Ca2GdO3 (P-3m1)

The starting structure is a calculated one from the Open Quantum Materials Database.

The geometry is from PBEsol (our DFT code, 420 eV cutoff) under symmetry constraints. Single-point runs followed with PBEsol+U (VASP; U = 6 eV on Gd f, U = 6 eV on Dy f). Values from the hybrid HSE06 (our DFT code) follow a separate relaxation.

Computing times, on virtual CPUs of a shared Intel Xeon server
Method | k-points | One run
PBEsol (our DFT code) | 13×13×5 | 1.7 min on 1 CPU
PBEsol+U (VASP) | 13×13×5 | not given
r2SCAN (our DFT code) | 13×13×5 | 58 s on 2 CPUs
SCAN+rVV10 (VASP) | 13×13×5 | not given
HSE06 (our DFT code) | 11×11×4 | 5.8 min on 16 CPUs
One run is the wall time to compute the 6-atom cell from scratch, at fixed geometry with those k-points, plus any analysis of its bands, orbitals and charges, which differs between methods.

PBEsol: Without U the 4f levels lie too near the Fermi level. HSE06: An open 4f shell can settle in one of several states, which need not be the lowest. PBEsol+U: An open 4f shell can settle in one of several states. HSE06 tends to make a metal's bands too wide and its moments too large, so a GGA is often nearer to measurement. The density of states is a broadened average over interpolated bands, and can be 20% or more from the value at the Fermi level itself. Bulk Ca2GdO3 was computed with parallel spins. At its relaxed geometry under PBEsol, the lower of two antiparallel starts ends about 25 meV per magnetic atom lower, so the moment, gap and stability given are not the ground state's.

The crystal is trigonal (P-3m1). Its primitive cell in extended XYZ format, in Å:
6
Lattice="3.3694 0 0 -1.6847 2.918 0 0 0 8.365" pbc="T T T"
O 0 0 4.183
O 0 1.945 6.943
O 1.685 0.973 1.422
Ca 0 1.945 2.818
Ca 1.685 0.973 5.547
Gd 0 0 0

Property | Method and value
Formation energy (eV/atom) | PBEsol gives −2.987, HSE06 gives −2.877
Spin moment per atom (μB) | PBEsol gives 1.15, HSE06 gives 1.26, PBEsol+U gives 1.20
Volume per atom (Å³) | PBEsol gives 13.71, HSE06 gives 14.02
Bulk modulus (GPa) | PBEsol gives 126
Density of states at E_F (states/eV per atom) | PBEsol gives 0.33, HSE06 gives 0.14, PBEsol+U gives 0.18
Shear modulus (GPa) | PBEsol gives 84

It has no band gap in PBEsol, and the states at the Fermi level are mainly Gd f and Gd d. It has none in HSE06 either.

At 0 K, PBEsol finds no imaginary vibration at the zone centre.